Relaxed structures: HfMoS2Te2

The amount of Bi in HfMoS2Te2 was varied, by putting it in place of one Te atom in cells of 24 and 12 atoms. In each cell the atoms and the lattice relaxed.

Bi substituting for Te in HfMoS2Te2 (P-6m2), 12.5% Bi, relaxed in r2SCAN+rVV10 (VASP):
{"group": "P3m1", "cell": {"a": 6.626, "c": 14.194}, "sites": [["Bi", "1a", 0, 0, 0.8274], ["Hf", "1b", "1/3", "2/3", 0.001], ["Hf", "3d", 0.3274, 0.1637, 0.0034], ["Mo", "1a", 0, 0, 0.4992], ["Mo", "3d", 0.0002, 0.5001, 0.4992], ["S", "1b", "1/3", "2/3", 0.3926], ["S", "1b", "1/3", "2/3", 0.606], ["S", "3d", 0.3334, 0.1667, 0.3926], ["S", "3d", 0.3337, 0.1668, 0.6056], ["Te", "1a", 0, 0, 0.1619], ["Te", "3d", 0.0005, 0.5003, 0.156], ["Te", "3d", 0.0008, 0.5004, 0.8472]]}

Bi substituting for Te in HfMoS2Te2 (P-6m2), 12.5% Bi, relaxed in rev-vdW-DF2 (VASP):
{"group": "P3m1", "cell": {"a": 6.605, "c": 14.115}, "sites": [["Bi", "1a", 0, 0, 0.8245], ["Hf", "1b", "1/3", "2/3", 0.0014], ["Hf", "3d", 0.3273, 0.1637, 0.0035], ["Mo", "1a", 0, 0, 0.499], ["Mo", "3d", 0.0002, 0.5001, 0.499], ["S", "1b", "1/3", "2/3", 0.3909], ["S", "1b", "1/3", "2/3", 0.6074], ["S", "3d", 0.3334, 0.1667, 0.3909], ["S", "3d", 0.3337, 0.1669, 0.607], ["Te", "1a", 0, 0, 0.1647], ["Te", "3d", 0.0005, 0.5002, 0.8445], ["Te", "3d", 0.0006, 0.5003, 0.1592]]}
